Relaxed structures: MgCuO3

One point defect at a time was put into MgCuO3: O vacancy; Mg vacancy; Cu vacancy. The perfect cell has 40 atoms. Its lattice was held, and the atoms relaxed.

MgCuO3 (R-3), spin-polarized, relaxed in r2SCAN:
{"group": "R-3", "cell": {"a": 4.985, "c": 13.54}, "sites": [["Cu", "6c", 0, 0, 0.1572], ["Mg", "6c", 0, 0, 0.3607], ["O", "18f", 0.0211, 0.3801, 0.4207]]}

A neutral O vacancy in MgCuO3 (R-3), 40-atom cell, spin-polarized, relaxed in PBE (doubtful):
39
Lattice="5.065 -2.9243 4.5539 -5.065 -2.9243 4.5539 0 -5.8486 -4.5539" pbc="T T T"
Cu -0.009 -5.861 -2.408
O -1.475 -5.893 -1.224
O 0.753 -7.272 -1.146
O 0.816 -4.637 -1.129
Mg 2.653 -7.393 -0.486
Mg -2.559 -7.362 -0.381
Mg -0.052 -2.937 -0.415
Mg -0.155 -5.9 0.274
O 1.697 -8.424 1.123
O -3.435 -8.576 1.197
O -1.02 -7.462 1.188
O 3.945 -7.266 1.214
O -3.182 -5.946 1.196
O -0.843 -4.212 1.173
O 1.582 -3.1 1.161
O -0.637 -1.598 1.198
Cu -0.018 -8.749 2.146
Cu -2.513 -4.395 2.139
Cu 2.536 -4.354 2.146
Cu -2.549 -7.312 2.439
Cu 2.487 -7.271 2.381
Cu 0.032 -2.936 2.409
O 0.856 -7.423 3.3
O 3.132 -5.749 3.263
O 1.061 -4.294 3.312
O 0.678 -10.053 3.354
O -1.855 -5.768 3.382
O -4.027 -4.317 3.351
O -1.69 -3.167 3.366
O -1.581 -8.612 3.45
O 3.621 -3.152 3.569
Mg -0.004 -5.806 4.204
Mg 0.01 -8.731 4.936
Mg -2.552 -4.396 4.931
Mg 2.534 -4.341 4.988
O -0.909 -7.104 5.749
O 1.476 -5.912 5.752
O -0.703 -4.462 5.792
Cu 0.028 -5.857 6.997

A neutral Mg vacancy in MgCuO3 (R-3), 40-atom cell, spin-polarized, relaxed in r2SCAN:
{"group": "R3", "cell": {"a": 9.97, "c": 13.54}, "sites": [["Cu", "3a", 0, 0, 0.1573], ["Cu", "3a", 0, 0, 0.8446], ["Cu", "9b", 0.1629, 0.8285, 0.174], ["Cu", "9b", 0.1661, 0.3342, 0.4928], ["Mg", "3a", 0, 0, 0.6368], ["Mg", "9b", 0.1656, 0.3336, 0.6942], ["Mg", "9b", 0.1754, 0.355, 0.9734], ["O", "9b", 0.0071, 0.6518, 0.2451], ["O", "9b", 0.0117, 0.1913, 0.5809], ["O", "9b", 0.0231, 0.8467, 0.0841], ["O", "9b", 0.0246, 0.35, 0.0884], ["O", "9b", 0.0266, 0.1643, 0.2409], ["O", "9b", 0.1516, 0.6738, 0.0931], ["O", "9b", 0.16, 0.1433, 0.7537], ["O", "9b", 0.1701, 0.4858, 0.5793]]}

A neutral Mg vacancy in MgCuO3 (R-3), 40-atom cell, spin-polarized, relaxed in PBE:
{"group": "R3", "cell": {"a": 10.13, "c": 13.662}, "sites": [["Cu", "3a", 0, 0, 0.1583], ["Cu", "3a", 0, 0, 0.8434], ["Cu", "9b", 0.1627, 0.8291, 0.1748], ["Cu", "9b", 0.1667, 0.3345, 0.4915], ["Mg", "3a", 0, 0, 0.6343], ["Mg", "9b", 0.1646, 0.3339, 0.6945], ["Mg", "9b", 0.1758, 0.3542, 0.9728], ["O", "9b", 0.0086, 0.6526, 0.2474], ["O", "9b", 0.0097, 0.1914, 0.5811], ["O", "9b", 0.0212, 0.8459, 0.086], ["O", "9b", 0.0259, 0.1635, 0.2419], ["O", "9b", 0.0268, 0.3489, 0.0866], ["O", "9b", 0.1501, 0.6751, 0.0931], ["O", "9b", 0.1566, 0.1425, 0.7532], ["O", "9b", 0.1714, 0.4878, 0.5781]]}
